Relaxed structures: HfPtSi

A uniaxial stress strained HfPtSi along [001]. Positive strain is tensile. The atoms and the rest of the lattice relaxed, so that the only stress is the imposed one.

HfPtSi (Pnma), relaxed in PBEsol (GPAW):
{"group": "Pnma", "cell": {"a": 6.539, "b": 3.872, "c": 7.511}, "sites": [["Hf", "4c", 0.0258, 0.25, 0.8229], ["Pt", "4c", 0.1448, 0.25, 0.4357], ["Si", "4c", 0.2394, 0.75, 0.6231]]}

HfPtSi (Pnma), -3% uniaxial strain along [001], relaxed in PBEsol (GPAW):
{"group": "Pnma", "cell": {"a": 6.593, "b": 3.912, "c": 7.286}, "sites": [["Hf", "4c", 0.0226, 0.25, 0.8218], ["Pt", "4c", 0.1444, 0.25, 0.4381], ["Si", "4c", 0.2396, 0.75, 0.6225]]}

HfPtSi (Pnma), -1.5% uniaxial strain along [001], relaxed in PBEsol (GPAW):
{"group": "Pnma", "cell": {"a": 6.566, "b": 3.891, "c": 7.399}, "sites": [["Hf", "4c", 0.0244, 0.25, 0.8223], ["Pt", "4c", 0.1447, 0.25, 0.4371], ["Si", "4c", 0.2396, 0.75, 0.6229]]}

HfPtSi (Pnma), +1.5% uniaxial strain along [001], relaxed in PBEsol (GPAW):
{"group": "Pnma", "cell": {"a": 6.511, "b": 3.854, "c": 7.624}, "sites": [["Hf", "4c", 0.0273, 0.25, 0.8237], ["Pt", "4c", 0.1452, 0.25, 0.4341], ["Si", "4c", 0.2389, 0.75, 0.6231]]}

HfPtSi (Pnma), +3% uniaxial strain along [001], relaxed in PBEsol (GPAW):
{"group": "Pnma", "cell": {"a": 6.489, "b": 3.835, "c": 7.737}, "sites": [["Hf", "4c", 0.0283, 0.25, 0.8246], ["Pt", "4c", 0.1453, 0.25, 0.4325], ["Si", "4c", 0.2383, 0.75, 0.623]]}

HfPtSi (Pnma), +3% uniaxial strain along [001], other dimensions held, relaxed in PBEsol (GPAW):
{"group": "Pnma", "cell": {"a": 6.539, "b": 3.872, "c": 7.737}, "sites": [["Hf", "4c", 0.0277, 0.25, 0.8241], ["Pt", "4c", 0.1452, 0.25, 0.4329], ["Si", "4c", 0.2383, 0.75, 0.6226]]}
